Relaxed structures: InAl2P2As

In InAl2P2As, every P atom was replaced by N or Sb. Each began in the structure of InAl2P2As, and the atoms and the lattice relaxed within its symmetry.

InAl2N2As (I-4m2), relaxed in PBEsol (VASP):
{"group": "I-4m2", "cell": {"a": 3.493, "c": 15.361}, "sites": [["Al", "4e", 0, 0, 0.3553], ["As", "2d", 0, 0.5, 0.75], ["In", "2a", 0, 0, 0], ["N", "4f", 0, 0.5, 0.0848]]}

InAl2Sb2As (I-4m2), relaxed in PBEsol (VASP):
{"group": "I-4m2", "cell": {"a": 4.331, "c": 18.325}, "sites": [["Al", "4e", 0, 0, 0.3219], ["As", "2d", 0, 0.5, 0.75], ["In", "2a", 0, 0, 0], ["Sb", "4f", 0, 0.5, 0.0946]]}
